Relaxed structures: HfSnSe4

In HfSnSe4, a fraction x of the Sn atoms was replaced by Ti. Every composition used one cell of 12 atoms with 2 of these sites, and the atoms and the lattice relaxed.

HfSnSe4 (C2/m), relaxed in r2SCAN+D3(BJ) (our DFT code):
{"group": "C2/m", "cell": {"a": 6.557, "b": 3.787, "c": 12.469, "beta": 90.01}, "sites": [["Hf", "2c", 0, 0, 0.5], ["Se", "4i", 0.1667, 0.5, 0.1271], ["Se", "4i", 0.1667, 0.5, 0.6237], ["Sn", "2a", 0, 0, 0]]}

HfSnSe4 (C2/m), relaxed in rVV10 (our DFT code):
{"group": "C2/m", "cell": {"a": 6.673, "b": 3.855, "c": 12.388, "beta": 90.0}, "sites": [["Hf", "2c", 0, 0, 0.5], ["Se", "4i", 0.1667, 0.5, 0.6262], ["Se", "4i", 0.1667, 0.5, 0.1317], ["Sn", "2a", 0, 0, 0]]}

HfSnSe4 (C2/m), relaxed in optPBE-vdW (VASP):
{"group": "C2/m", "cell": {"a": 6.648, "b": 3.84, "c": 12.769, "beta": 90.02}, "sites": [["Hf", "2c", 0, 0, 0.5], ["Se", "4i", 0.1667, 0.5, 0.6219], ["Se", "4i", 0.1667, 0.5, 0.1273], ["Sn", "2a", 0, 0, 0]]}

HfSnSe4 (C2/m), relaxed in HSE06+D3(BJ) (our DFT code):
{"group": "C2/m", "cell": {"a": 6.479, "b": 3.742, "c": 11.982, "beta": 90.02}, "sites": [["Hf", "2c", 0, 0, 0.5], ["Se", "4i", 0.1667, 0.5, 0.6299], ["Se", "4i", 0.1667, 0.5, 0.1315], ["Sn", "2a", 0, 0, 0]]}

Hf2TiSnSe8 (C2/m), relaxed in rVV10 (our DFT code):
{"group": "C2/m", "cell": {"a": 25.382, "b": 3.759, "c": 6.639, "beta": 105.15}, "sites": [["Hf", "4i", 0.2495, 0.5, 0.7491], ["Se", "4i", 0.0627, 0.5, 0.2133], ["Se", "4i", 0.0646, 0, 0.7553], ["Se", "4i", 0.1849, 0, 0.5157], ["Se", "4i", 0.1855, 0.5, 0.0184], ["Sn", "2d", 0, 0.5, 0.5], ["Ti", "2a", 0, 0, 0]]}

Hf2TiSnSe8 (C2/m), relaxed in optPBE-vdW (VASP):
{"group": "C2/m", "cell": {"a": 26.187, "b": 3.736, "c": 6.611, "beta": 104.51}, "sites": [["Hf", "4i", 0.2497, 0.5, 0.7494], ["Se", "4i", 0.0608, 0.5, 0.212], ["Se", "4i", 0.0625, 0, 0.7525], ["Se", "4i", 0.1873, 0, 0.5188], ["Se", "4i", 0.1877, 0.5, 0.0205], ["Sn", "2d", 0, 0.5, 0.5], ["Ti", "2a", 0, 0, 0]]}

Hf2TiSnSe8 (C2/m), relaxed in HSE06+D3(BJ) (our DFT code):
{"group": "C2/m", "cell": {"a": 24.465, "b": 3.673, "c": 6.415, "beta": 104.72}, "sites": [["Hf", "4i", 0.2496, 0.5, 0.7501], ["Se", "4i", 0.0635, 0.5, 0.9122], ["Se", "4i", 0.0648, 0, 0.3853], ["Se", "4i", 0.1831, 0, 0.8532], ["Se", "4i", 0.1835, 0.5, 0.3522], ["Sn", "2d", 0, 0.5, 0.5], ["Ti", "2a", 0, 0, 0]]}

HfTiSe4 (C2/m), relaxed in r2SCAN+D3(BJ) (our DFT code):
{"group": "C2/m", "cell": {"a": 6.329, "b": 3.658, "c": 12.22, "beta": 90.01}, "sites": [["Hf", "2c", 0, 0, 0.5], ["Se", "4i", 0.1666, 0.5, 0.6307], ["Se", "4i", 0.1667, 0.5, 0.1204], ["Ti", "2a", 0, 0, 0]]}

HfTiSe4 (C2/m), relaxed in rVV10 (our DFT code):
{"group": "C2/m", "cell": {"a": 6.399, "b": 3.699, "c": 12.248, "beta": 90.0}, "sites": [["Hf", "2c", 0, 0, 0.5], ["Se", "4i", 0.1666, 0.5, 0.3669], ["Se", "4i", 0.1667, 0.5, 0.8773], ["Ti", "2a", 0, 0, 0]]}

HfTiSe4 (C2/m), relaxed in HSE06+D3(BJ) (our DFT code):
{"group": "C2/m", "cell": {"a": 6.234, "b": 3.603, "c": 11.757, "beta": 90.01}, "sites": [["Hf", "2c", 0, 0, 0.5], ["Se", "4i", 0.1666, 0.5, 0.6372], ["Se", "4i", 0.1667, 0.5, 0.1251], ["Ti", "2a", 0, 0, 0]]}
